Relaxed structures from a DFT study of interstitial W in LiTaO3 (R3c)

They can include metastable forms and reference structures, such as a clean host or a free molecule. Learned potentials proposed many of the starting structures, and made any amorphous part.

A periodic cell (Li16O48Ta16W, charge +6), relaxed in HSE06:
81
Lattice="5.1374 -8.8982 0 -5.1374 -8.8982 0 -5.1374 -2.9661 -9.201" pbc="T T T"
Li -2.611 -16.307 -9.117
Ta -5.026 -14.765 -8.758
Ta -7.898 -10.242 -8.576
Ta -5.239 -6.041 -8.57
Ta -2.591 -10.371 -8.535
O -4.276 -19.505 -7.486
O -4.234 -15.998 -7.486
O -1.644 -15.012 -7.473
O -6.897 -14.767 -7.455
O -4.625 -13.3 -7.494
O -1.603 -11.703 -7.506
O -4.263 -10.573 -7.52
O -7.198 -8.822 -7.502
O -1.941 -8.827 -7.496
O -4.131 -7.184 -7.482
O -4.3 -4.408 -7.465
O -6.932 -11.871 -7.437
Li -5.107 -17.711 -6.944
Li -2.611 -13.379 -6.944
Li -5.273 -8.842 -6.92
W -2.634 -4.436 -6.701
Ta -2.613 -16.289 -6.151
Li -5.086 -14.797 -6.17
Ta -0.213 -11.75 -6.153
Ta -5.036 -11.738 -6.194
Ta -2.611 -7.58 -6.188
O -6.273 -13.185 -5.325
O -3.184 -5.764 -5.322
O -3.499 -3.259 -5.316
O -3.658 -17.577 -5.212
O -3.354 -14.753 -5.205
O -1.06 -13.141 -5.198
O -3.545 -12.035 -5.172
O -5.826 -10.316 -5.227
O -0.725 -10.294 -5.166
O -3.6 -8.734 -5.17
O -6.12 -7.609 -5.208
O -0.96 -7.485 -5.214
Li -2.621 -19.221 -4.67
Li -0.069 -14.797 -4.654
Li -2.62 -10.364 -4.421
Li -0.029 -5.967 -4.104
Ta -5.196 -8.856 -3.872
Ta -2.656 -13.344 -3.849
Ta -0.03 -8.861 -3.847
Ta -2.599 -4.426 -3.69
O -1.688 -17.955 -2.895
O -1.627 -14.644 -2.896
O -4.273 -13.586 -2.86
O 0.87 -13.497 -2.894
O -2.042 -11.804 -2.914
O -4.187 -10.152 -2.906
O 0.992 -10.166 -2.92
O -1.68 -9.099 -2.926
O -4.566 -7.313 -2.923
O -1.919 -2.888 -2.904
O 0.565 -7.347 -2.829
O -1.62 -5.763 -2.839
Li -0.11 -11.774 -2.529
Li -2.632 -16.276 -2.383
Li -5.103 -11.839 -2.355
Li -2.646 -7.457 -2.372
Ta -0.124 -14.808 -1.625
Ta -2.646 -10.344 -1.591
Ta 2.607 -10.276 -1.617
Ta -0.03 -5.995 -1.478
O 1.607 -11.701 -0.657
O -0.962 -10.556 -0.653
O -1.053 -16.118 -0.594
O -0.713 -13.278 -0.586
O -3.643 -11.647 -0.606
O -3.243 -8.802 -0.618
O 1.903 -8.832 -0.583
O -3.586 -6.08 -0.59
O -0.717 -4.422 -0.552
O -0.971 -1.657 -0.551
O -1.039 -7.244 -0.484
O 1.606 -6.111 -0.545
Li -0.03 -17.763 -0.092
Li -2.637 -13.293 -0.124
Li -0.036 -8.889 -0.09

A periodic cell (Li16O48Ta16W, charge +5, net moment 1 μB), relaxed in HSE06:
81
Lattice="5.1374 -8.8982 0 -5.1374 -8.8982 0 -5.1374 -2.9661 -9.201" pbc="T T T"
W 0.074 -11.819 -9.007
Ta -5.075 -14.813 -8.465
Li -2.576 -13.334 -8.477
Ta -7.485 -10.31 -8.48
Ta -2.66 -10.286 -8.491
Ta -5.106 -6.077 -8.531
O -4.511 -4.278 -7.652
O -4.159 -19.554 -7.613
O -1.489 -11.739 -7.615
O -4.034 -16.105 -7.525
O -6.702 -15.03 -7.518
O -1.599 -14.923 -7.518
O -4.335 -13.276 -7.525
O -6.623 -11.679 -7.505
O -4.168 -10.554 -7.487
O -6.978 -8.827 -7.497
O -1.872 -8.844 -7.541
O -4.09 -7.222 -7.49
Li -5.06 -17.751 -6.965
Li -7.633 -13.33 -6.967
Li -5.083 -8.873 -6.752
Li -2.499 -13.366 -6.415
Ta -2.518 -16.287 -6.163
Ta -5.041 -11.872 -6.158
Ta -2.497 -7.391 -6.191
Ta 0.044 -11.853 -6.03
O -3.539 -17.596 -5.241
O -6.061 -13.184 -5.215
O -0.929 -13.181 -5.155
O -3.421 -12.107 -5.174
O -5.655 -10.335 -5.222
O -0.618 -10.315 -5.222
O -3.502 -8.687 -5.224
O -6.004 -7.63 -5.243
O -0.867 -7.595 -5.21
O -3.128 -5.846 -5.236
O -3.429 -3.14 -5.217
O -3.104 -14.769 -5.146
Li -7.594 -10.311 -4.805
Li -5.045 -14.818 -4.678
Li -5.051 -5.983 -4.677
Li -2.567 -10.371 -4.612
Ta -5.041 -8.872 -3.899
Ta -0.001 -8.823 -3.92
Ta -2.432 -4.451 -3.94
Ta -2.521 -13.393 -3.779
O -1.577 -17.97 -2.961
O 1.028 -10.203 -2.958
O -4.164 -13.532 -2.861
O 1.029 -13.496 -2.908
O -1.85 -11.824 -2.879
O -4.045 -10.173 -2.921
O -1.568 -9.092 -2.881
O -4.447 -7.323 -2.933
O 0.689 -7.349 -2.911
O -1.505 -5.754 -2.905
O -1.834 -2.914 -2.926
O -1.514 -14.66 -2.798
Li -2.519 -16.316 -2.38
Li -5.051 -11.805 -2.381
Li -2.527 -7.418 -2.363
Li 0.056 -11.826 -2.244
Ta 2.548 -10.347 -1.827
Ta 0.205 -14.695 -1.685
Ta -2.472 -10.459 -1.635
Ta 0.044 -5.941 -1.643
O -0.498 -13.284 -0.609
O -3.541 -11.665 -0.6
O 1.68 -11.57 -0.596
O -0.889 -10.579 -0.594
O -3.29 -8.871 -0.598
O 2.076 -8.852 -0.614
O -0.932 -7.273 -0.626
O -3.409 -6.161 -0.611
O 1.708 -6.14 -0.63
O -0.616 -4.404 -0.608
O -0.833 -1.538 -0.585
O -0.772 -16.289 -0.536
Li 0.077 -8.948 -0.061
Li -2.43 -13.309 -0.029
Li 2.554 -13.299 -0.017

A periodic cell (Li16O48Ta16W, charge +4, net moment 2 μB), relaxed in HSE06:
81
Lattice="5.1374 -8.8982 0 -5.1374 -8.8982 0 -5.1374 -2.9661 -9.201" pbc="T T T"
Li -5.104 -20.708 -9.158
Ta -7.691 -10.415 -8.711
Ta -5.133 -14.808 -8.535
Ta -2.452 -10.307 -8.528
Ta -5.154 -5.822 -8.537
O -4.08 -19.478 -7.509
O -4.144 -16.131 -7.501
O -1.607 -15.053 -7.522
O -6.759 -14.981 -7.514
O -4.464 -13.257 -7.54
O -6.665 -11.602 -7.52
O -1.505 -11.61 -7.505
O -4.204 -10.415 -7.475
O -6.992 -8.89 -7.507
O -1.924 -8.776 -7.518
O -4.166 -7.276 -7.493
O -4.477 -4.386 -7.499
Li -5.124 -17.841 -6.929
Li -7.705 -13.28 -6.949
Li -2.485 -13.287 -6.91
W -5.075 -8.809 -6.684
Ta -2.661 -16.249 -6.236
Ta -5.089 -11.964 -6.228
Ta 0.035 -11.827 -6.175
Li -7.706 -10.384 -6.182
Ta -2.414 -7.297 -6.164
O -5.781 -10.236 -5.334
O -3.551 -8.684 -5.263
O -5.993 -7.663 -5.307
O -3.458 -17.669 -5.216
O -3.167 -14.767 -5.216
O -6.104 -13.13 -5.202
O -0.965 -13.131 -5.22
O -3.472 -12.047 -5.231
O -0.566 -10.274 -5.238
O -0.851 -7.565 -5.197
O -3.16 -5.834 -5.217
O -3.417 -3.05 -5.217
Li -2.499 -10.356 -4.66
Li -5.095 -5.874 -4.627
Li 0.046 -5.888 -4.484
Li 2.566 -10.332 -4.12
Ta -2.524 -13.313 -3.898
Ta 0.04 -8.877 -3.864
Ta -2.541 -4.384 -3.866
Ta -5.099 -8.879 -3.745
O -1.603 -17.969 -2.868
O -1.51 -14.634 -2.94
O -4.153 -13.534 -2.934
O 0.952 -13.52 -2.925
O -1.888 -11.792 -2.922
O -4.117 -10.227 -2.915
O 1.057 -10.152 -2.854
O -1.597 -9.106 -2.936
O -4.447 -7.351 -2.898
O 0.667 -7.327 -2.945
O -1.517 -5.679 -2.929
O -1.93 -2.855 -2.883
Li -2.472 -7.366 -2.462
Li -2.564 -16.244 -2.357
Li 0.044 -11.82 -2.371
Li -5.138 -11.884 -2.331
Ta 0.025 -14.752 -1.617
Ta -2.512 -10.425 -1.611
Ta 0.064 -5.876 -1.603
Ta 2.554 -10.34 -1.49
O -3.197 -8.85 -0.672
O -0.965 -7.222 -0.678
O -0.956 -16.083 -0.599
O -0.611 -13.256 -0.614
O -3.523 -11.664 -0.582
O 1.609 -11.684 -0.563
O -0.892 -10.562 -0.61
O -3.47 -6.081 -0.629
O 1.682 -6.118 -0.624
O -0.568 -4.354 -0.633
O -0.898 -1.627 -0.577
O 1.952 -8.823 -0.537
Li 0.02 -8.85 -0.059
Li -2.488 -4.427 -0.071
Li -2.553 -13.333 -0.026

A periodic cell (Li16O48Ta16W, charge +3, net moment 3 μB), relaxed in HSE06:
81
Lattice="5.1374 -8.8982 0 -5.1374 -8.8982 0 -5.1374 -2.9661 -9.201" pbc="T T T"
W 0.059 -11.862 -8.941
Ta -5.081 -14.82 -8.493
Li -2.584 -13.352 -8.478
Ta -7.55 -10.325 -8.484
Ta -2.579 -10.317 -8.528
Ta -5.078 -6.002 -8.518
O -4.168 -19.473 -7.552
O -1.535 -11.788 -7.559
O -4.041 -16.102 -7.532
O -6.704 -15.037 -7.531
O -1.597 -14.918 -7.519
O -4.345 -13.289 -7.535
O -6.631 -11.669 -7.506
O -4.138 -10.584 -7.521
O -1.86 -8.858 -7.528
O -6.992 -8.819 -7.511
O -4.076 -7.237 -7.515
O -4.413 -4.37 -7.543
Li -5.057 -17.743 -6.931
Li -7.606 -13.341 -6.913
Li -5.076 -8.892 -6.828
Li -2.468 -13.34 -6.417
Ta -2.508 -16.277 -6.18
Ta -5.046 -11.864 -6.182
Ta -2.503 -7.407 -6.21
Ta 0.065 -11.853 -6.055
O -3.529 -17.582 -5.242
O -3.106 -14.756 -5.171
O -6.075 -13.172 -5.237
O -3.426 -12.095 -5.184
O -5.658 -10.327 -5.24
O -0.607 -10.319 -5.216
O -3.5 -8.699 -5.232
O -5.999 -7.615 -5.247
O -0.865 -7.602 -5.223
O -3.121 -5.86 -5.243
O -3.427 -3.132 -5.191
O -0.925 -13.165 -5.148
Li -7.597 -10.314 -4.791
Li -5.054 -14.804 -4.652
Li -2.547 -10.375 -4.617
Li -5.055 -5.952 -4.629
Ta -5.043 -8.87 -3.909
Ta 0.019 -8.826 -3.914
Ta -2.478 -4.47 -3.918
Ta -2.52 -13.358 -3.784
O -1.584 -17.98 -2.982
O 1.03 -10.206 -2.967
O -4.162 -13.529 -2.867
O 1.023 -13.541 -2.921
O -1.861 -11.808 -2.88
O -4.054 -10.17 -2.927
O -1.569 -9.079 -2.897
O 0.7 -7.353 -2.91
O -4.439 -7.335 -2.944
O -1.496 -5.759 -2.912
O -1.828 -2.927 -2.934
O -1.514 -14.647 -2.847
Li -5.046 -11.816 -2.356
Li -2.498 -16.306 -2.344
Li 0.056 -11.864 -2.279
Li -2.526 -7.399 -2.328
Ta 2.575 -10.368 -1.818
Ta 0.133 -14.78 -1.618
Ta -2.481 -10.393 -1.612
Ta 0.042 -5.928 -1.606
O -0.882 -16.148 -0.614
O -0.517 -13.271 -0.631
O -3.546 -11.66 -0.626
O 1.657 -11.595 -0.615
O -0.883 -10.567 -0.599
O 2.058 -8.874 -0.622
O -3.185 -8.844 -0.607
O -0.929 -7.254 -0.611
O -3.404 -6.141 -0.624
O 1.697 -6.135 -0.616
O -0.594 -4.414 -0.589
O -0.923 -1.632 -0.601
Li -2.467 -13.308 -0.032
Li 0.084 -8.91 -0.045
Li -2.552 -4.412 -0.026

A periodic cell (Li16O48Ta16W, charge +2, net moment 2 μB), relaxed in HSE06:
81
Lattice="5.1374 -8.8982 0 -5.1374 -8.8982 0 -5.1374 -2.9661 -9.201" pbc="T T T"
Ta -7.693 -10.393 -8.721
Ta -5.113 -14.805 -8.525
Ta -2.48 -10.301 -8.524
Ta -5.098 -5.89 -8.498
O -4.089 -19.469 -7.52
O -4.118 -16.104 -7.501
O -6.761 -14.999 -7.534
O -1.606 -15.049 -7.543
O -4.505 -13.254 -7.529
O -6.684 -11.597 -7.535
O -1.506 -11.621 -7.527
O -4.168 -10.463 -7.49
O -6.995 -8.91 -7.475
O -1.893 -8.78 -7.542
O -4.172 -7.28 -7.459
O -4.463 -4.392 -7.506
Li -5.1 -17.792 -6.935
Li -7.665 -13.296 -6.943
Li -2.533 -13.305 -6.938
W -5.127 -8.882 -6.467
Ta -2.576 -16.255 -6.223
Ta -5.109 -11.87 -6.232
Ta 0.021 -11.833 -6.201
Li -7.752 -10.407 -6.176
Ta -2.449 -7.328 -6.19
O -3.45 -17.663 -5.223
O -3.19 -14.735 -5.242
O -6.118 -13.15 -5.235
O -0.979 -13.124 -5.235
O -3.497 -12.009 -5.222
O -5.968 -10.363 -5.197
O -0.562 -10.283 -5.246
O -3.44 -8.719 -5.196
O -0.85 -7.573 -5.224
O -6.044 -7.483 -5.173
O -3.16 -5.853 -5.222
O -3.438 -3.065 -5.232
Li -5.102 -14.783 -4.571
Li -2.475 -10.369 -4.593
Li -5.074 -5.829 -4.588
Li 2.6 -10.321 -4.114
Ta -2.551 -13.32 -3.923
Ta 0.055 -8.871 -3.885
Ta -2.513 -4.388 -3.899
Ta -5.106 -8.867 -3.842
O 0.959 -13.519 -2.955
O 0.68 -7.325 -2.954
O -1.532 -14.602 -2.929
O -4.17 -13.518 -2.937
O -1.889 -11.789 -2.945
O -4.097 -10.221 -2.92
O 1.056 -10.154 -2.875
O -1.577 -9.101 -2.939
O -4.45 -7.326 -2.892
O -1.519 -5.696 -2.935
O -1.93 -2.878 -2.881
O -1.616 -17.973 -2.84
Li -2.495 -7.384 -2.503
Li -2.537 -16.258 -2.336
Li -5.133 -11.844 -2.32
Li 0.055 -11.821 -2.339
Ta 0.038 -14.774 -1.646
Ta -2.533 -10.419 -1.639
Ta 0.061 -5.88 -1.614
Ta 2.604 -10.318 -1.505
O -3.193 -8.84 -0.671
O -0.956 -7.227 -0.68
O -0.96 -16.078 -0.616
O -0.587 -13.259 -0.63
O -3.517 -11.679 -0.588
O 1.605 -11.655 -0.576
O -0.91 -10.565 -0.624
O -3.453 -6.054 -0.621
O 1.687 -6.111 -0.642
O -0.571 -4.373 -0.631
O -0.892 -1.665 -0.567
O 1.951 -8.819 -0.546
Li -2.502 -13.335 -0.034
Li -5.117 -8.864 -0.005
Li 0.022 -8.878 -0.038
Li -2.499 -4.38 -0.044

A periodic cell (Li16O48Ta16W, charge +1, net moment 1 μB), relaxed in HSE06:
81
Lattice="5.1374 -8.8982 0 -5.1374 -8.8982 0 -5.1374 -2.9661 -9.201" pbc="T T T"
W -4.969 -3.015 -8.731
Ta -5.037 -5.751 -8.558
Ta -5.079 -14.818 -8.519
Li -2.591 -13.346 -8.495
Ta -7.725 -10.46 -8.495
Ta -2.543 -10.359 -8.532
O -4.045 -16.084 -7.551
O -4.359 -13.285 -7.56
O -6.677 -15.03 -7.532
O -1.575 -14.877 -7.543
O -1.588 -11.838 -7.515
O -6.661 -11.699 -7.511
O -4.139 -10.592 -7.536
O -1.86 -8.879 -7.526
O -7.047 -8.827 -7.516
O -4.034 -7.178 -7.527
O -4.212 -19.328 -7.373
O -4.241 -4.406 -7.33
Li -5.108 -8.863 -6.975
Li -5.09 -17.665 -6.864
Li -7.521 -13.362 -6.822
Li -2.445 -13.345 -6.426
Ta -2.458 -16.31 -6.266
Ta -2.572 -7.409 -6.266
Ta -5.052 -11.855 -6.201
Ta 0.08 -11.826 -6.063
O -5.682 -10.326 -5.263
O -5.977 -7.606 -5.269
O -3.528 -17.535 -5.236
O -3.1 -14.759 -5.2
O -6.081 -13.169 -5.244
O -3.45 -12.101 -5.196
O -0.639 -10.308 -5.161
O -3.505 -8.717 -5.244
O -0.875 -7.592 -5.25
O -3.1 -5.874 -5.206
O -0.935 -13.169 -5.131
O -3.419 -3.102 -5.108
Li -7.622 -10.281 -4.833
Li -5.05 -14.807 -4.626
Li -2.543 -10.394 -4.626
Li -5.052 -5.933 -4.644
Ta 0.006 -8.79 -3.953
Ta -5.045 -8.876 -3.932
Ta -2.493 -4.466 -3.912
Ta -2.522 -13.415 -3.825
O -1.596 -17.968 -3.018
O -4.064 -10.2 -2.971
O 1.031 -10.182 -2.97
O -4.149 -13.556 -2.883
O 1.018 -13.571 -2.901
O -1.857 -11.829 -2.918
O -1.588 -9.067 -2.905
O -4.441 -7.354 -2.947
O 0.669 -7.35 -2.901
O -1.497 -5.736 -2.889
O -1.805 -2.931 -2.91
O -1.526 -14.691 -2.835
Li -2.559 -16.316 -2.337
Li -5.025 -11.867 -2.336
Li 0.061 -11.874 -2.334
Li -2.507 -7.387 -2.301
Ta 2.578 -10.366 -1.844
Ta -2.462 -10.416 -1.677
Ta 0.104 -14.822 -1.6
Ta 0.007 -5.911 -1.537
O -3.51 -11.697 -0.678
O -3.197 -8.886 -0.678
O -0.821 -16.221 -0.555
O -0.538 -13.296 -0.635
O 1.672 -11.601 -0.632
O -0.872 -10.574 -0.638
O 2.045 -8.873 -0.632
O -0.955 -7.227 -0.584
O -3.419 -6.156 -0.631
O 1.721 -6.17 -0.613
O -0.542 -4.377 -0.585
O -0.922 -1.539 -0.641
Li 0.057 -8.868 -0.053
Li -2.525 -13.329 -0.032
Li -2.476 -4.45 -0.014

A periodic cell (Li16O48Ta16W), relaxed in HSE06:
81
Lattice="5.1374 -8.8982 0 -5.1374 -8.8982 0 -5.1374 -2.9661 -9.201" pbc="T T T"
Li -5.145 -11.838 -9.199
Li -7.677 -7.424 -9.2
Ta -7.605 -10.354 -8.529
Ta -2.654 -10.305 -8.532
Ta -5.164 -6.048 -8.535
Ta -5.142 -14.832 -8.345
O -4.216 -19.424 -7.626
O -1.626 -11.731 -7.619
O -4.433 -4.452 -7.606
O -1.634 -15.093 -7.515
O -6.663 -11.666 -7.52
O -4.224 -10.589 -7.506
O -7.064 -8.846 -7.506
O -1.98 -8.83 -7.524
O -4.13 -7.261 -7.501
O -4.159 -16.166 -7.436
O -6.783 -15.008 -7.434
O -4.47 -13.31 -7.442
Li -2.555 -13.389 -6.909
Li -7.667 -13.311 -6.902
Li -0.052 -8.889 -6.917
Li -5.139 -8.901 -6.833
Ta 0.004 -11.873 -6.573
Ta -2.582 -16.345 -6.138
Ta -5.107 -11.863 -6.137
Ta -2.593 -7.39 -6.138
O -0.932 -13.32 -5.33
O -0.819 -10.355 -5.343
O -3.4 -2.99 -5.346
O -3.589 -17.682 -5.198
O -3.182 -14.801 -5.214
O -6.148 -13.142 -5.215
O -3.445 -12.059 -5.195
O -5.722 -10.325 -5.183
O -3.601 -8.689 -5.175
O -6.086 -7.665 -5.176
O -0.962 -7.655 -5.21
O -3.241 -5.839 -5.2
Li -5.147 -14.828 -4.621
Li -7.598 -10.311 -4.589
Li -2.674 -10.326 -4.601
Li -5.134 -6.044 -4.606
W 0.014 -11.857 -4.069
Ta -0.07 -9.056 -3.953
Ta -2.679 -4.297 -3.951
Ta -2.422 -13.346 -3.938
Ta -5.142 -8.899 -3.82
O -1.648 -18.013 -2.883
O -1.552 -14.678 -2.902
O -4.147 -13.578 -2.93
O 0.78 -13.465 -2.86
O -1.786 -11.757 -2.871
O 1.008 -10.378 -2.866
O -4.122 -10.215 -2.884
O -1.665 -9.129 -2.907
O -4.502 -7.352 -2.89
O 0.581 -7.434 -2.916
O -1.6 -5.686 -2.909
O -1.921 -2.889 -2.907
Li -5.112 -11.91 -2.318
Li -2.546 -7.371 -2.325
Li 2.51 -7.421 -2.304
Ta -0.013 -5.945 -1.799
Li -0.004 -11.867 -1.678
Ta -0.012 -14.833 -1.529
Ta -2.561 -10.372 -1.531
Ta 2.575 -10.398 -1.526
O -1.025 -16.14 -0.613
O -3.549 -11.723 -0.637
O 1.903 -8.86 -0.64
O -3.198 -8.844 -0.612
O -1.024 -7.227 -0.644
O 1.618 -6.172 -0.64
O -3.49 -6.112 -0.631
O -0.603 -4.41 -0.637
O -0.919 -1.713 -0.603
O -0.629 -13.301 -0.521
O 1.564 -11.693 -0.52
O -0.931 -10.599 -0.523
Li -5.14 -8.893 -0.217
Li 2.548 -4.478 -0.002

A periodic cell (Li16O48Ta16W, charge +4), relaxed in HSE06:
81
Lattice="5.1374 -8.8982 0 -5.1374 -8.8982 0 -5.1374 -2.9661 -9.201" pbc="T T T"
Li -10.192 -11.837 -9.176
Ta -7.667 -10.37 -8.693
Ta -2.375 -10.31 -8.605
Ta -5.174 -5.792 -8.564
Ta -5.157 -14.815 -8.501
O -4.18 -7.233 -7.587
O -4.036 -19.427 -7.489
O -4.103 -16.149 -7.515
O -6.735 -14.995 -7.486
O -1.604 -15.018 -7.523
O -4.463 -13.257 -7.522
O -6.632 -11.585 -7.507
O -1.5 -11.593 -7.508
O -6.845 -8.848 -7.493
O -1.939 -8.787 -7.549
O -4.478 -4.339 -7.542
O -4.214 -10.34 -7.407
Li -7.715 -13.306 -6.971
Li -2.489 -13.266 -6.914
Li -0.022 -8.896 -6.887
W -4.92 -8.826 -6.608
Ta -2.643 -16.255 -6.262
Ta -5.117 -11.989 -6.197
Ta 0.05 -11.826 -6.183
Li -7.653 -10.344 -6.161
Ta -2.569 -7.367 -6.205
O -5.76 -10.269 -5.275
O -5.911 -7.69 -5.348
O -3.435 -17.659 -5.224
O -3.12 -14.788 -5.209
O -6.108 -13.174 -5.195
O -0.951 -13.116 -5.218
O -3.469 -12.054 -5.238
O -0.559 -10.286 -5.239
O -0.903 -7.619 -5.238
O -3.209 -5.857 -5.228
O -3.402 -3.06 -5.231
O -3.535 -8.752 -5.11
Li -2.463 -10.402 -4.609
Li -5.112 -5.879 -4.622
Li 0.016 -5.953 -4.537
Li 2.505 -10.351 -4.112
Ta -2.526 -13.308 -3.9
Ta -0.007 -8.839 -3.909
Ta -2.546 -4.403 -3.882
Ta -5.117 -8.927 -3.693
O 0.647 -7.303 -2.981
O -1.652 -17.96 -2.867
O -1.508 -14.626 -2.934
O -4.153 -13.523 -2.944
O 0.937 -13.518 -2.93
O -1.892 -11.78 -2.923
O 1.029 -10.129 -2.858
O -1.609 -9.109 -2.931
O -4.471 -7.368 -2.885
O -1.535 -5.689 -2.929
O -1.968 -2.868 -2.892
O -4.155 -10.252 -2.827
Li -2.486 -7.38 -2.472
Li -2.592 -16.229 -2.437
Li 0.042 -11.789 -2.366
Li -0.039 -3 -2.313
Ta 0.048 -14.723 -1.635
Ta -2.507 -10.419 -1.593
Ta 0.062 -5.866 -1.616
Ta 2.503 -10.334 -1.499
O -0.941 -7.211 -0.672
O -0.573 -4.329 -0.674
O -0.918 -16.114 -0.613
O -0.617 -13.276 -0.597
O 1.588 -11.685 -0.574
O -3.513 -11.649 -0.568
O -0.887 -10.577 -0.594
O -3.147 -8.826 -0.64
O -3.454 -6.065 -0.627
O 1.69 -6.13 -0.647
O -0.923 -1.611 -0.612
O 1.913 -8.822 -0.501
Li -0.009 -8.866 -0.074
Li -2.486 -4.392 -0.096
Li -2.577 -13.319 -0.018

A periodic cell (Li16O48Ta16W, charge +3, net moment 1 μB), relaxed in HSE06:
81
Lattice="5.1374 -8.8982 0 -5.1374 -8.8982 0 -5.1374 -2.9661 -9.201" pbc="T T T"
W 0.103 -11.864 -8.775
Ta -5.08 -14.821 -8.485
Li -2.598 -13.342 -8.472
Ta -7.495 -10.298 -8.481
Ta -2.636 -10.288 -8.538
Ta -5.104 -6.062 -8.55
O -1.607 -11.793 -7.587
O -4.08 -19.372 -7.514
O -4.035 -16.103 -7.531
O -6.708 -15.041 -7.53
O -1.604 -14.926 -7.527
O -4.353 -13.287 -7.532
O -6.622 -11.673 -7.51
O -4.16 -10.566 -7.513
O -1.87 -8.857 -7.534
O -6.939 -8.793 -7.517
O -4.079 -7.262 -7.528
O -4.421 -4.451 -7.536
Li -5.066 -17.712 -6.922
Li -7.591 -13.35 -6.888
Li -5.07 -8.882 -6.801
Li -2.48 -13.344 -6.415
Ta -2.503 -16.278 -6.174
Ta -5.053 -11.872 -6.164
Ta -2.507 -7.404 -6.204
Ta 0.064 -11.826 -6.149
O -3.522 -17.578 -5.238
O -3.103 -14.761 -5.17
O -6.075 -13.177 -5.236
O -0.954 -13.148 -5.157
O -3.436 -12.09 -5.177
O -5.668 -10.327 -5.229
O -0.618 -10.289 -5.226
O -3.506 -8.704 -5.228
O -5.993 -7.609 -5.236
O -0.871 -7.599 -5.228
O -3.128 -5.865 -5.241
O -3.415 -3.156 -5.213
Li -7.615 -10.325 -4.791
Li -5.054 -14.808 -4.664
Li -2.545 -10.382 -4.63
Li -5.06 -5.927 -4.649
Ta -5.042 -8.867 -3.903
Ta -0.001 -8.864 -3.938
Ta -2.511 -4.436 -3.934
Ta -2.469 -13.362 -3.804
O -1.581 -17.973 -2.973
O 1.043 -10.197 -2.959
O 1.021 -13.56 -2.898
O -4.14 -13.538 -2.889
O -1.865 -11.803 -2.86
O -4.053 -10.17 -2.918
O -1.577 -9.074 -2.876
O 0.688 -7.356 -2.938
O -4.435 -7.343 -2.927
O -1.494 -5.745 -2.934
O -1.829 -2.921 -2.922
O -1.507 -14.665 -2.825
Li -2.533 -16.318 -2.386
Li -5.029 -11.834 -2.398
Li 0.068 -11.866 -2.285
Li -2.521 -7.374 -2.349
Ta 2.59 -10.352 -1.803
Ta 0.041 -5.936 -1.683
Ta 0.135 -14.804 -1.599
Ta -2.488 -10.402 -1.614
O 1.715 -6.138 -0.653
O -0.513 -13.288 -0.617
O -3.553 -11.663 -0.632
O 1.656 -11.584 -0.606
O -0.895 -10.57 -0.588
O 2.044 -8.854 -0.639
O -0.917 -7.255 -0.639
O -3.385 -6.148 -0.634
O -0.605 -4.414 -0.633
O -0.797 -16.226 -0.527
O -3.245 -8.857 -0.544
O -0.911 -1.579 -0.547
Li 0.074 -8.92 -0.067
Li -2.467 -13.302 -0.035
Li -2.564 -4.412 -0.043

A periodic cell (Li16O48Ta16W, charge +6), relaxed in DD-RSH-CAM:
81
Lattice="5.1374 -8.8982 0 -5.1374 -8.8982 0 -5.1374 -2.9661 -9.201" pbc="T T T"
Li -2.606 -16.307 -9.127
Ta -5.029 -14.761 -8.753
Ta -7.903 -10.246 -8.578
Ta -5.231 -6.042 -8.568
Ta -2.592 -10.371 -8.535
O -4.272 -19.515 -7.488
O -4.235 -15.983 -7.476
O -1.632 -15.027 -7.474
O -4.636 -13.305 -7.485
O -1.595 -11.687 -7.501
O -4.256 -10.592 -7.518
O -7.216 -8.826 -7.502
O -1.962 -8.829 -7.488
O -4.125 -7.173 -7.483
O -4.292 -4.412 -7.45
O -6.899 -14.761 -7.432
O -6.937 -11.875 -7.423
Li -5.111 -17.707 -6.952
Li -2.603 -13.387 -6.957
Li -5.28 -8.845 -6.929
W -2.632 -4.433 -6.705
Ta -2.615 -16.292 -6.155
Li -5.074 -14.797 -6.171
Ta -5.035 -11.739 -6.195
Ta -0.215 -11.749 -6.156
Ta -2.61 -7.577 -6.189
O -6.286 -13.169 -5.327
O -3.17 -5.756 -5.323
O -3.504 -3.276 -5.319
O -3.662 -17.564 -5.208
O -3.335 -14.755 -5.207
O -1.069 -13.126 -5.197
O -3.561 -12.049 -5.165
O -5.806 -10.314 -5.225
O -0.702 -10.3 -5.16
O -3.605 -8.706 -5.16
O -6.134 -7.623 -5.202
O -0.967 -7.499 -5.215
Li -2.612 -19.215 -4.683
Li -0.082 -14.795 -4.667
Li -2.618 -10.362 -4.425
Li -0.028 -5.976 -4.102
Ta -2.659 -13.341 -3.851
Ta -5.193 -8.854 -3.872
Ta -0.028 -8.865 -3.847
Ta -2.601 -4.428 -3.688
O -1.676 -17.968 -2.888
O -1.623 -14.627 -2.892
O -4.266 -13.601 -2.863
O 0.879 -13.508 -2.886
O -2.055 -11.804 -2.915
O 1 -10.151 -2.915
O -4.178 -10.137 -2.903
O -1.67 -9.112 -2.924
O -4.585 -7.313 -2.915
O -1.938 -2.893 -2.897
O 0.55 -7.347 -2.83
O -1.612 -5.749 -2.839
Li -0.112 -11.77 -2.541
Li -2.632 -16.276 -2.399
Li -5.099 -11.841 -2.371
Li -2.648 -7.463 -2.389
Ta -0.129 -14.803 -1.624
Ta -2.645 -10.344 -1.595
Ta 2.613 -10.278 -1.615
Ta -0.033 -5.998 -1.479
O -1.062 -16.099 -0.589
O -0.698 -13.276 -0.58
O 1.598 -11.681 -0.643
O -3.645 -11.636 -0.606
O -0.972 -10.565 -0.644
O -3.229 -8.806 -0.617
O 1.921 -8.834 -0.579
O -3.596 -6.095 -0.584
O -1.047 -7.231 -0.483
O 1.594 -6.128 -0.542
O -0.695 -4.422 -0.547
O -0.974 -1.669 -0.549
Li -0.03 -17.762 -0.113
Li -2.638 -13.298 -0.146
Li -0.036 -8.885 -0.11
